Relaxed structures from a DFT study of interstitial Ni in La2O3 (P-3m1)

They can include metastable forms and reference structures, such as a clean host or a free molecule. Learned potentials proposed many of the starting structures, and made any amorphous part.

A periodic cell (La24NiO36, charge -2), relaxed in r2SCAN:
61
Lattice="7.8705 0 -6.1266 -3.9353 6.8161 -6.1266 3.9353 6.8161 6.1266" pbc="T T T"
O 5.932 5.608 -8.393
O 1.978 5.648 -8.319
O 3.933 9.036 -8.296
La 3.946 4.518 -7.706
La 1.959 7.915 -7.627
La 5.842 7.853 -7.638
O 7.811 0.067 -6.155
O 5.915 3.361 -6.159
O 3.998 6.621 -6.238
O -0.034 6.783 -6.166
O 5.905 10.247 -6.209
O 2.153 3.355 -6.118
O 7.79 6.673 -6.095
La 2.018 5.545 -4.682
La -1.922 5.631 -4.683
La 7.863 9.055 -4.699
La 5.965 12.54 -4.657
La 7.876 2.247 -4.626
La 3.963 2.255 -4.626
La 5.922 5.665 -4.631
La 0.035 8.991 -4.619
La 3.846 9.161 -4.542
O 2.029 7.721 -4.122
O 7.89 11.335 -4.059
O 4.063 11.472 -4.102
O 0.032 4.492 -4.03
O -1.99 7.894 -3.995
O 5.902 7.936 -4.029
O 5.918 1.141 -3.923
O 3.985 4.504 -3.917
O 7.864 4.491 -3.939
Ni 1.671 10.474 -3.139
O -0.021 2.259 -2.26
O 7.917 9.076 -2.293
O 5.934 5.648 -2.16
O 1.991 5.651 -2.173
O 9.81 5.675 -2.217
O 3.941 2.255 -2.149
O -0.115 8.938 -2.089
O 4.146 9.009 -2.087
O 1.897 12.599 -2.142
La 2.027 8.033 -1.659
La 0.028 4.521 -1.565
La 9.846 7.939 -1.576
La 3.854 11.32 -1.631
La 1.951 1.168 -1.526
La 3.96 4.529 -1.51
La 7.883 4.473 -1.512
La 6.022 7.906 -1.539
La -0.087 11.315 -1.503
O 1.863 3.376 -0.062
O 5.937 3.357 -0.133
O 3.997 6.791 0.009
O 7.942 6.91 -0.048
O 2.003 10.184 0.047
La 1.914 5.659 1.438
La 3.929 9.034 1.43
La 5.893 5.709 1.452
O 3.819 4.532 2.049
O 1.961 7.916 2.081
O 5.92 7.964 2.143

A periodic cell (La24NiO36, charge -2), relaxed in r2SCAN:
61
Lattice="7.8705 0 -6.1266 -3.9353 6.8161 -6.1266 3.9353 6.8161 6.1266" pbc="T T T"
O 1.938 5.697 -8.404
O 5.899 5.682 -8.278
O 3.937 9.066 -8.313
La 3.903 4.606 -7.651
La 1.97 7.95 -7.7
La 5.92 7.96 -7.625
O 5.859 3.41 -6.152
O 0.009 6.795 -6.153
O 3.832 6.803 -6.182
O 1.899 3.509 -6.147
O -3.77 6.776 -6.11
O 1.886 10.104 -6.111
O 5.938 10.196 -6.127
La 3.96 2.244 -4.696
La 7.9 2.157 -4.691
La 3.879 9.085 -4.695
La 5.892 12.463 -4.715
La 5.894 5.586 -4.647
La -1.955 5.68 -4.623
La 1.955 5.677 -4.63
La 0.005 9.081 -4.63
La 7.846 9.104 -4.646
O 7.912 4.334 -4.115
O 5.768 7.95 -4.06
O 3.922 11.344 -4.053
O 5.912 1.101 -4.04
O 3.889 4.503 -3.99
O 7.874 11.387 -3.991
O 0.004 4.565 -3.912
O -1.932 7.932 -3.915
O 1.955 7.924 -3.935
Ni 7.564 6.941 -3.187
O 3.943 2.22 -2.266
O 2.007 12.501 -2.292
O -0.004 2.257 -2.18
O 1.951 5.654 -2.162
O 0.027 9.073 -2.164
O 3.908 9.101 -2.215
O 5.774 5.542 -2.109
O 10.037 5.614 -2.063
O 7.794 9.234 -2.116
La 1.96 1.122 -1.574
La 7.913 4.607 -1.637
La 9.734 7.929 -1.635
La 3.946 11.363 -1.58
La -0.021 4.522 -1.491
La 3.865 4.467 -1.505
La 1.979 7.909 -1.499
La 5.842 7.918 -1.534
La 0.11 11.33 -1.526
O 2.015 3.25 -0.097
O 0.005 6.803 -0.116
O 3.937 6.836 -0.063
O 2.043 10.327 -0.06
O 7.874 6.798 0.027
La 5.883 5.67 1.418
La 3.994 9.15 1.46
La 1.888 5.756 1.578
O 2.096 8.086 2.028
O 3.929 4.536 2.107
O 5.911 7.945 2.079

A periodic cell (La48NiO72, charge +2, atomic moments summing to 2 μB), relaxed in r2SCAN:
121
Lattice="-11.8058 -6.8161 0 0 -13.6322 0 -7.8705 0 12.2532" pbc="T T T"
O -9.853 -17.051 0.035
O -11.801 -13.599 0.016
O -7.871 -13.632 0.025
O -3.919 -13.64 0.036
O -1.971 -10.25 0.031
O -9.84 -10.206 0.036
O -5.878 -10.245 0.017
O -7.893 -6.8 0.031
O -5.934 -3.42 0.015
O -1.944 -3.397 0.032
O -3.935 -6.816 0.06
La -11.81 -18.069 1.341
La -9.744 -8.002 1.342
La -2.059 -1.193 1.342
La -5.92 -14.784 1.517
La -9.844 -14.745 1.518
La -7.85 -11.366 1.518
La -3.891 -11.395 1.522
La -11.798 -11.304 1.521
La -5.881 -7.959 1.516
La -1.973 -7.93 1.516
La -7.923 -4.564 1.521
La -3.953 -4.56 1.516
O -11.811 -15.92 2.198
O -7.883 -15.916 2.169
O -1.755 -12.624 2.167
O -9.844 -12.479 2.17
O -5.887 -12.501 2.169
O -7.882 -9.075 2.198
O -3.929 -9.113 2.168
O -11.803 -8.838 2.167
O -10.054 -5.8 2.167
O -5.928 -5.673 2.167
O -1.95 -5.662 2.168
O -3.919 -2.27 2.198
Ni -11.807 -6.816 3.062
O -3.925 -11.373 3.927
O -11.802 -11.343 3.927
O -7.888 -4.546 3.927
O -11.811 -18.425 3.958
O -13.769 -14.784 3.955
O -9.857 -14.785 3.957
O -5.88 -14.776 3.957
O -7.878 -11.335 3.958
O -5.92 -7.948 3.955
O -13.559 -7.831 3.958
O -10.053 -7.824 3.958
O -3.925 -4.532 3.955
La -11.815 -15.96 4.603
La -7.855 -15.888 4.608
La -13.77 -12.518 4.608
La -9.834 -12.517 4.608
La -5.926 -12.491 4.607
La -7.917 -9.052 4.604
La -3.958 -9.081 4.607
La -5.887 -5.664 4.607
La -3.884 -2.252 4.604
La -13.869 -19.263 4.784
La -11.804 -9.194 4.785
La -9.748 -5.622 4.783
O -13.771 -17.058 6.089
O -9.863 -17.051 6.093
O -11.812 -13.664 6.11
O -7.871 -13.632 6.065
O -13.76 -10.213 6.09
O -9.837 -10.196 6.094
O -5.929 -10.204 6.11
O -7.887 -6.808 6.089
O -3.936 -6.816 6.1
O -5.873 -3.396 6.11
O -3.915 -0.016 6.094
O -11.807 -6.818 6.332
La -13.778 -14.771 7.622
La -9.86 -14.782 7.607
La -15.736 -11.363 7.623
La -7.872 -11.334 7.607
La -5.903 -7.946 7.622
La -5.88 -1.148 7.607
La -15.774 -18.153 7.676
La -11.81 -11.4 7.676
La -13.74 -7.936 7.677
La -9.87 -7.93 7.676
La -11.809 -4.581 7.675
La -7.834 -4.527 7.676
O -15.746 -15.897 8.291
O -11.826 -15.922 8.286
O -13.777 -12.505 8.292
O -9.822 -12.508 8.267
O -5.921 -12.504 8.266
O -15.716 -9.097 8.287
O -11.803 -9.133 8.319
O -7.875 -9.061 8.286
O -13.814 -5.66 8.318
O -9.801 -5.655 8.317
O -5.894 -5.679 8.292
O -7.869 -2.252 8.267
O -15.767 -18.166 10.093
O -17.705 -14.759 10.087
O -13.782 -14.769 10.087
O -9.876 -14.792 10.061
O -15.736 -11.366 10.087
O -11.802 -11.387 10.093
O -7.874 -11.315 10.06
O -17.67 -7.972 10.061
O -13.755 -7.944 10.113
O -9.855 -7.939 10.112
O -11.809 -4.564 10.112
O -7.85 -4.526 10.093
La -17.744 -19.327 10.702
La -11.843 -15.921 10.704
La -9.807 -12.517 10.703
La -15.709 -9.11 10.704
La -7.867 -9.047 10.703
La -7.868 -2.234 10.703
La -15.747 -15.901 10.756
La -17.704 -12.493 10.756
La -13.774 -12.501 10.756
La -11.805 -9.114 10.772
La -13.797 -5.667 10.772
La -9.817 -5.666 10.771
O -7.871 -13.629 12.047

A periodic cell (La48NiO72, charge +4), relaxed in r2SCAN:
121
Lattice="-11.8058 -6.8161 0 0 -13.6322 0 -7.8705 0 12.2532" pbc="T T T"
O -7.87 -13.632 0.025
O -9.829 -17.084 0.074
O -11.796 -13.554 0.051
O -3.903 -13.604 0.072
O -5.842 -10.273 0.052
O -2.003 -10.299 0.058
O -9.879 -10.211 0.072
O -3.936 -6.816 0.088
O -7.919 -6.749 0.059
O -5.976 -3.438 0.052
O -1.887 -3.402 0.059
La -11.814 -18.029 1.247
La -9.707 -8.021 1.248
La -2.091 -1.216 1.246
La -9.834 -14.752 1.525
La -5.919 -14.776 1.526
La -11.794 -11.366 1.501
La -7.857 -11.37 1.525
La -3.945 -11.368 1.502
La -5.873 -7.946 1.517
La -1.989 -7.93 1.518
La -3.947 -4.573 1.518
La -7.872 -4.533 1.501
O -11.816 -15.943 2.22
O -7.875 -15.908 2.179
O -1.542 -12.75 2.178
O -9.837 -12.491 2.179
O -5.898 -12.5 2.179
O -7.899 -9.059 2.222
O -3.937 -9.111 2.176
O -11.8 -8.592 2.18
O -10.273 -5.925 2.179
O -5.923 -5.67 2.176
O -1.95 -5.67 2.176
O -3.896 -2.261 2.22
Ni -11.806 -6.817 3.063
O -11.813 -18.674 3.947
O -13.775 -14.774 3.946
O -9.857 -14.78 3.95
O -5.885 -14.779 3.95
O -3.908 -11.39 3.907
O -11.797 -11.322 3.906
O -5.908 -7.948 3.946
O -13.34 -7.708 3.947
O -10.267 -7.698 3.948
O -7.912 -4.555 3.905
O -3.932 -4.542 3.947
O -7.87 -11.338 3.95
La -11.819 -15.899 4.624
La -7.86 -15.875 4.608
La -13.777 -12.514 4.602
La -9.817 -12.52 4.606
La -5.934 -12.503 4.609
La -7.861 -9.081 4.625
La -3.949 -9.078 4.602
La -5.888 -5.672 4.6
La -3.935 -2.284 4.624
La -13.904 -19.245 4.879
La -11.799 -9.235 4.88
La -9.715 -5.601 4.879
O -7.87 -13.633 6.039
O -13.734 -17.055 6.055
O -9.92 -17.047 6.066
O -11.816 -13.712 6.074
O -13.784 -10.18 6.052
O -5.966 -10.176 6.074
O -9.804 -10.149 6.066
O -15.696 -6.884 6.067
O -7.903 -6.845 6.053
O -3.939 -6.816 6.1
O -5.831 -3.379 6.073
O -11.807 -6.815 6.451
La -13.79 -14.767 7.616
La -9.87 -14.791 7.6
La -15.736 -11.374 7.615
La -7.873 -11.323 7.599
La -5.896 -7.942 7.616
La -5.871 -1.154 7.6
La -15.783 -18.14 7.705
La -11.818 -11.414 7.703
La -13.736 -7.934 7.702
La -9.875 -7.926 7.7
La -11.812 -4.588 7.703
La -7.821 -4.528 7.702
O -9.822 -12.51 8.24
O -5.924 -12.504 8.24
O -7.867 -2.253 8.241
O -15.75 -15.895 8.285
O -11.841 -15.916 8.29
O -13.779 -12.509 8.284
O -11.803 -9.157 8.323
O -15.715 -9.112 8.29
O -7.865 -9.053 8.29
O -5.891 -5.678 8.284
O -13.837 -5.65 8.325
O -9.782 -5.642 8.323
O -15.77 -18.153 10.089
O -17.706 -14.756 10.093
O -13.788 -14.77 10.093
O -9.896 -14.807 10.055
O -15.735 -11.37 10.092
O -11.813 -11.396 10.089
O -7.875 -11.292 10.055
O -17.649 -7.984 10.055
O -13.755 -7.945 10.139
O -9.856 -7.938 10.138
O -11.812 -4.566 10.14
O -7.837 -4.534 10.088
La -17.75 -19.332 10.677
La -11.859 -15.922 10.676
La -9.803 -12.523 10.677
La -15.702 -9.125 10.675
La -7.86 -9.035 10.675
La -7.868 -2.23 10.677
La -15.749 -15.891 10.763
La -17.695 -12.498 10.762
La -13.783 -12.507 10.762
La -11.805 -9.125 10.78
La -13.809 -5.664 10.78
La -9.808 -5.659 10.778
O -7.872 -13.634 11.928

A periodic cell (La48NiO72), relaxed in r2SCAN:
121
Lattice="-11.8058 -6.8161 0 0 -13.6322 0 -7.8705 0 12.2532" pbc="T T T"
O -11.792 -13.634 0.013
O -7.879 -13.646 0.015
O -3.892 -13.647 0.004
O -1.953 -10.255 0.026
O -7.86 -6.804 0.009
O -3.924 -6.814 0.028
O -5.926 -3.458 0.005
O -1.959 -3.375 0.054
La -5.977 -14.74 1.44
La -9.751 -7.906 1.439
La -11.82 -18.191 1.522
La -9.862 -14.766 1.502
La -11.785 -11.353 1.517
La -3.9 -11.379 1.521
La -7.867 -11.344 1.5
La -5.851 -7.955 1.497
La -1.958 -7.958 1.502
La -3.939 -4.552 1.52
La -7.854 -4.54 1.504
La -1.969 -1.193 1.559
O -7.913 -15.912 2.141
O -5.886 -12.47 2.122
O -11.708 -9.054 2.138
O -7.81 -9.087 2.138
O -1.951 -5.676 2.147
O -9.84 -5.644 2.14
O -4.023 -2.251 2.142
O -11.812 -15.92 2.168
O -1.957 -12.574 2.224
O -9.826 -12.496 2.16
O -3.905 -9.11 2.17
O -5.898 -5.689 2.175
O -13.767 -14.782 3.944
O -6.074 -14.684 3.865
O -11.756 -11.348 3.948
O -7.868 -11.343 3.937
O -9.649 -7.859 3.868
O -7.854 -4.528 3.947
O -11.828 -18.185 3.966
O -9.88 -14.759 3.951
O -3.899 -11.376 3.962
O -13.767 -8.046 4.041
O -5.84 -7.947 3.955
O -3.962 -4.54 3.952
La -11.456 -9.054 4.525
La -4.268 -2.244 4.529
La -11.827 -15.914 4.624
La -7.954 -15.9 4.616
La -13.758 -12.512 4.596
La -9.818 -12.504 4.616
La -5.906 -12.459 4.607
La -7.773 -9.085 4.611
La -3.898 -9.105 4.625
La -5.905 -5.682 4.623
La -9.821 -5.633 4.617
La -13.762 -19.358 4.651
Ni -13.763 -9.385 5.378
O -13.764 -17.049 6.128
O -9.836 -17.037 6.119
O -7.892 -13.617 6.133
O -4.075 -13.578 6.12
O -9.759 -10.153 6.059
O -5.89 -10.223 6.105
O -11.649 -6.76 6.121
O -7.83 -6.799 6.147
O -5.956 -3.351 6.062
O -15.723 -13.65 6.173
O -11.806 -13.649 6.152
O -13.762 -10.816 6.431
La -15.746 -18.18 7.63
La -7.871 -11.356 7.644
La -13.767 -14.791 7.682
La -9.828 -14.768 7.653
La -15.707 -11.421 7.706
La -11.814 -11.42 7.704
La -13.757 -7.917 7.709
La -9.825 -7.936 7.663
La -5.895 -7.942 7.65
La -11.779 -4.544 7.65
La -7.86 -4.537 7.662
La -5.89 -1.116 7.658
O -15.746 -15.918 8.312
O -11.79 -15.915 8.319
O -9.807 -12.511 8.311
O -5.914 -12.478 8.317
O -15.718 -9.097 8.309
O -11.801 -9.098 8.31
O -7.86 -9.086 8.306
O -13.761 -5.672 8.283
O -9.812 -5.668 8.337
O -5.92 -5.679 8.328
O -7.855 -2.27 8.312
O -13.757 -12.596 8.461
O -15.738 -18.193 10.076
O -17.706 -14.762 10.093
O -9.825 -14.785 10.09
O -15.73 -11.375 10.136
O -11.781 -11.371 10.129
O -7.873 -11.352 10.084
O -9.833 -7.95 10.113
O -17.687 -7.943 10.107
O -13.758 -7.938 10.119
O -11.789 -4.554 10.109
O -7.868 -4.53 10.123
O -13.769 -14.823 10.162
La -17.717 -19.293 10.75
La -15.758 -15.928 10.752
La -11.785 -15.913 10.771
La -17.71 -12.496 10.771
La -13.751 -12.518 10.804
La -9.813 -12.522 10.768
La -15.722 -9.101 10.752
La -11.798 -9.104 10.763
La -7.859 -9.096 10.75
La -13.769 -5.66 10.765
La -9.825 -5.685 10.773
La -7.851 -2.257 10.762
O -17.725 -17.038 12.217
O -7.877 -13.622 12.24
O -17.673 -10.219 12.247
O -13.738 -10.206 12.238

A periodic cell (La48NiO72, charge -2), relaxed in r2SCAN:
121
Lattice="-11.8058 -6.8161 0 0 -13.6322 0 -7.8705 0 12.2532" pbc="T T T"
O -9.819 -17.049 0.005
O -3.92 -13.681 0.02
O -0.055 -13.624 0.027
O -1.962 -10.255 0.018
O -7.848 -6.783 0.03
O -3.961 -6.834 0.002
O -5.899 -3.43 0.024
O -2.049 -3.393 0.024
O -11.846 -13.713 0.067
O -7.813 -13.739 0.074
O -9.825 -10.264 0.105
O -5.807 -10.242 0.06
La -11.812 -18.211 1.516
La -9.818 -14.797 1.49
La -5.923 -14.796 1.538
La -11.784 -11.406 1.484
La -7.862 -11.383 1.467
La -3.94 -11.354 1.513
La -9.834 -7.993 1.482
La -5.897 -7.976 1.488
La -1.933 -7.968 1.512
La -7.867 -4.589 1.528
La -3.936 -4.558 1.526
La -1.998 -1.148 1.527
O -11.827 -9.119 2.131
O -7.861 -9.105 2.142
O -7.866 -15.957 2.214
O -11.783 -15.946 2.175
O -9.819 -12.538 2.153
O -5.891 -12.521 2.173
O -1.978 -12.511 2.184
O -3.916 -9.083 2.176
O -9.844 -5.714 2.165
O -5.895 -5.702 2.197
O -1.969 -5.694 2.163
O -3.951 -2.297 2.217
O -13.734 -14.787 3.942
O -11.783 -11.399 3.915
O -7.871 -11.372 3.912
O -3.935 -11.357 3.944
O -9.852 -7.994 3.908
O -5.908 -7.982 3.943
O -11.809 -18.212 3.951
O -9.821 -14.793 3.962
O -5.909 -14.78 3.995
O -13.776 -7.966 3.965
O -7.875 -4.595 3.979
O -3.923 -4.573 3.963
La -13.789 -19.324 4.611
La -7.86 -15.954 4.642
La -11.783 -15.94 4.608
La -13.769 -12.512 4.63
La -9.817 -12.52 4.596
La -5.901 -12.495 4.61
La -11.817 -9.136 4.587
La -7.879 -9.104 4.588
La -3.917 -9.076 4.605
La -9.844 -5.727 4.624
La -5.888 -5.711 4.646
La -3.937 -2.31 4.646
O -13.685 -10.246 6.045
O -3.892 -6.917 6.037
O -5.879 -3.454 6.012
O -13.765 -17.064 6.108
O -9.882 -17.074 6.089
O -11.804 -13.637 6.121
O -7.879 -13.582 6.106
O -3.924 -13.57 6.091
O -9.831 -10.251 6.099
O -5.92 -10.268 6.106
O -7.928 -6.913 6.079
O -11.772 -6.843 6.11
La -15.718 -18.199 7.624
La -13.782 -14.773 7.622
La -9.862 -14.767 7.624
La -11.827 -11.385 7.625
La -7.883 -11.394 7.633
La -5.906 -8.068 7.611
La -9.824 -7.982 7.63
La -13.694 -7.94 7.609
La -11.787 -4.55 7.625
La -7.851 -4.586 7.648
La -5.875 -1.101 7.586
La -15.854 -11.321 7.736
O -15.589 -9.01 8.163
O -5.905 -5.9 8.169
O -7.952 -2.233 8.217
O -15.722 -15.939 8.288
O -11.814 -15.925 8.28
O -13.777 -12.519 8.27
O -9.844 -12.503 8.297
O -5.892 -12.473 8.293
O -11.78 -9.125 8.294
O -7.886 -9.133 8.307
O -13.757 -5.681 8.282
O -9.861 -5.725 8.294
Ni -6.221 -3.111 9.154
O -15.725 -18.182 10.08
O -17.708 -14.792 10.099
O -13.767 -14.815 10.069
O -9.876 -14.769 10.086
O -11.783 -11.381 10.081
O -7.872 -11.367 10.095
O -13.757 -7.972 10.085
O -9.841 -7.996 10.092
O -11.833 -4.562 10.074
O -15.573 -11.484 10.208
O -17.739 -7.856 10.154
O -8.02 -4.624 10.192
La -17.713 -12.404 10.647
La -15.745 -15.905 10.746
La -11.813 -15.945 10.745
La -9.822 -12.506 10.749
La -15.801 -9.156 10.665
La -11.818 -9.12 10.746
La -13.79 -5.716 10.738
La -17.698 -19.29 10.755
La -13.695 -12.571 10.763
La -7.861 -9.088 10.754
La -9.904 -5.737 10.758
La -7.944 -2.272 10.819

A periodic cell (La48NiO72, charge -1, atomic moments summing to 0.5 μB), relaxed in r2SCAN:
121
Lattice="-11.8058 -6.8161 0 0 -13.6322 0 -7.8705 0 12.2532" pbc="T T T"
O -3.939 -6.798 0.014
O -9.924 -17.073 0.053
O -5.904 -10.107 0.053
Ni -8.597 -13.2 0.892
La -11.847 -18.239 1.514
La -11.783 -11.355 1.481
La -3.891 -11.322 1.512
La -9.876 -7.922 1.51
La -5.857 -7.872 1.516
La -1.995 -7.919 1.517
La -7.876 -4.581 1.504
La -3.919 -4.506 1.504
La -1.988 -1.151 1.504
La -10.001 -15.041 1.585
La -5.941 -14.726 1.555
La -7.711 -11.06 1.582
O -9.855 -12.48 2.122
O -7.87 -16.022 2.174
O -1.986 -12.526 2.184
O -5.794 -12.408 2.177
O -11.823 -9.095 2.168
O -3.943 -9.057 2.197
O -9.859 -5.668 2.188
O -5.876 -5.632 2.179
O -1.954 -5.644 2.171
O -3.938 -2.262 2.181
O -11.964 -16.002 2.256
O -7.86 -8.879 2.253
O -11.755 -11.373 3.931
O -11.825 -18.215 3.991
O -9.923 -14.852 3.992
O -5.885 -14.757 3.996
O -13.792 -14.73 4.004
O -3.913 -11.33 3.991
O -7.844 -11.221 3.991
O -13.771 -7.961 3.963
O -9.877 -7.934 3.99
O -5.874 -7.894 3.99
O -7.867 -4.565 3.975
O -3.912 -4.526 3.959
La -9.764 -12.536 4.527
La -13.791 -19.33 4.634
La -7.871 -15.902 4.587
La -13.745 -12.469 4.613
La -5.909 -12.47 4.588
La -11.805 -9.103 4.612
La -3.949 -9.064 4.637
La -9.843 -5.662 4.633
La -5.879 -5.635 4.639
La -3.931 -2.266 4.625
La -11.873 -15.948 4.68
La -7.869 -8.982 4.681
O -15.732 -20.434 6.123
O -13.769 -17.039 6.125
O -15.736 -13.59 6.147
O -11.793 -13.611 6.139
O -7.889 -13.607 6.083
O -13.752 -10.223 6.108
O -5.891 -10.177 6.144
O -7.878 -6.801 6.128
O -9.824 -3.449 6.135
O -5.898 -3.396 6.104
O -9.848 -10.203 6.156
O -11.823 -6.822 6.163
La -15.748 -18.165 7.605
La -13.746 -14.753 7.59
La -9.829 -14.752 7.599
La -15.726 -11.352 7.627
La -11.775 -11.352 7.602
La -7.882 -11.332 7.606
La -9.863 -7.95 7.625
La -13.771 -7.936 7.626
La -5.889 -7.938 7.64
La -11.794 -4.558 7.63
La -7.883 -4.528 7.614
La -5.901 -1.116 7.593
O -11.765 -15.919 8.233
O -15.727 -15.894 8.259
O -13.756 -12.475 8.263
O -9.826 -12.49 8.284
O -5.917 -12.475 8.252
O -15.748 -9.072 8.267
O -11.826 -9.084 8.287
O -7.873 -9.062 8.276
O -13.782 -5.663 8.283
O -9.824 -5.683 8.296
O -5.905 -5.656 8.255
O -7.857 -2.261 8.263
O -13.691 -14.795 9.943
O -15.759 -18.181 10.049
O -9.873 -7.953 10.049
O -17.716 -7.909 10.028
O -17.705 -14.757 10.081
O -9.824 -14.759 10.051
O -15.731 -11.34 10.078
O -11.783 -11.334 10.06
O -7.875 -11.342 10.058
O -13.778 -7.931 10.065
O -11.798 -4.55 10.061
O -7.875 -4.525 10.091
La -17.72 -19.289 10.71
La -15.679 -15.896 10.693
La -11.79 -15.903 10.711
La -17.721 -12.466 10.695
La -13.731 -12.527 10.693
La -9.844 -12.491 10.722
La -15.76 -9.053 10.719
La -11.823 -9.079 10.726
La -7.896 -9.062 10.725
La -13.78 -5.654 10.725
La -9.839 -5.688 10.743
La -7.859 -2.245 10.723
O -15.265 -13.887 11.984
O -11.771 -13.627 12.201
O -9.854 -10.223 12.238
O -17.702 -10.022 12.238
O -8.04 -6.906 12.242
O -15.743 -6.781 12.221
O -13.754 -3.429 12.181
O -9.85 -3.389 12.248
O -7.879 -13.619 12.252

A periodic cell (La48NiO72, charge +1, atomic moments summing to 0.9 μB), relaxed in r2SCAN:
121
Lattice="-11.8058 -6.8161 0 0 -13.6322 0 -7.8705 0 12.2532" pbc="T T T"
O -9.857 -17.096 0.044
O -7.875 -13.606 0.015
O -3.916 -13.631 0.007
O -9.804 -10.29 0.011
O -1.951 -10.202 0.003
O -7.783 -6.768 0.019
O -3.932 -6.813 0.03
O -0.007 -6.782 0.002
O -5.919 -3.411 0.019
O -1.885 -3.339 0.035
La -9.61 -8.06 0.908
La -11.804 -18.131 1.52
La -5.908 -14.765 1.518
La -9.841 -14.745 1.525
La -7.863 -11.367 1.521
La -3.92 -11.351 1.519
La -11.793 -11.308 1.545
La -5.874 -7.933 1.52
La -1.97 -7.923 1.516
La -3.947 -4.537 1.531
La -1.98 -1.129 1.525
La -7.896 -4.553 1.551
O -7.92 -9.04 2.142
O -11.808 -15.874 2.178
O -7.876 -15.899 2.168
O -9.843 -12.479 2.185
O -5.891 -12.481 2.166
O -1.952 -12.483 2.176
O -3.933 -9.084 2.176
O -5.907 -5.662 2.191
O -1.956 -5.646 2.17
O -3.937 -2.266 2.174
O -11.706 -8.973 2.256
O -9.879 -5.789 2.254
Ni -11.007 -7.257 2.791
O -7.862 -11.318 3.95
O -11.789 -18.129 3.99
O -13.788 -14.753 3.96
O -9.834 -14.751 3.961
O -5.896 -14.743 3.955
O -11.813 -11.352 3.963
O -3.926 -11.35 3.965
O -13.784 -7.962 3.998
O -5.923 -7.951 3.955
O -7.872 -4.509 3.969
O -3.937 -4.534 3.969
O -9.94 -7.87 4.301
La -13.749 -19.302 4.629
La -11.813 -15.865 4.629
La -7.858 -15.858 4.626
La -13.783 -12.497 4.622
La -9.83 -12.48 4.629
La -5.896 -12.469 4.624
La -7.908 -9.052 4.594
La -3.946 -9.083 4.624
La -5.905 -5.671 4.633
La -3.949 -2.262 4.635
La -11.875 -9.168 4.773
La -9.8 -5.545 4.779
O -9.814 -16.998 6.136
O -11.798 -13.63 6.134
O -7.855 -13.617 6.116
O -9.838 -10.296 6.14
O -13.766 -10.248 6.117
O -5.915 -10.204 6.131
O -3.942 -6.798 6.131
O -5.902 -3.379 6.146
O -15.754 -20.426 6.162
O -13.792 -17.016 6.155
O -7.807 -6.729 6.154
O -11.938 -6.715 6.257
La -15.746 -18.148 7.641
La -13.778 -14.772 7.648
La -9.845 -14.757 7.632
La -15.722 -11.377 7.615
La -7.89 -11.336 7.615
La -13.751 -7.875 7.632
La -9.845 -7.916 7.622
La -5.91 -7.939 7.643
La -5.883 -1.118 7.649
La -11.792 -11.381 7.666
La -11.833 -4.53 7.673
La -7.826 -4.526 7.659
O -15.749 -15.883 8.314
O -11.809 -15.884 8.316
O -13.762 -12.505 8.307
O -9.829 -12.499 8.316
O -5.917 -12.493 8.309
O -15.722 -9.085 8.281
O -11.789 -9.082 8.258
O -7.895 -9.056 8.28
O -9.826 -5.654 8.275
O -5.881 -5.673 8.32
O -7.847 -2.23 8.316
O -13.801 -5.626 8.36
O -15.762 -18.145 10.095
O -17.718 -14.772 10.111
O -13.776 -14.768 10.11
O -9.849 -14.759 10.076
O -15.714 -11.377 10.059
O -11.798 -11.348 10.101
O -7.883 -11.317 10.067
O -13.73 -7.925 10.061
O -9.844 -7.92 10.071
O -11.784 -4.523 10.129
O -7.865 -4.529 10.082
O -17.657 -7.953 10.244
La -15.618 -9.144 10.633
La -17.735 -19.23 10.7
La -11.782 -9.074 10.739
La -7.89 -9.056 10.743
La -7.924 -2.266 10.707
La -15.739 -15.889 10.765
La -11.812 -15.879 10.759
La -17.701 -12.494 10.757
La -13.757 -12.504 10.756
La -9.827 -12.488 10.758
La -9.822 -5.67 10.754
La -13.778 -5.643 10.776
O -13.784 -10.198 12.226
O -7.885 -13.612 12.25
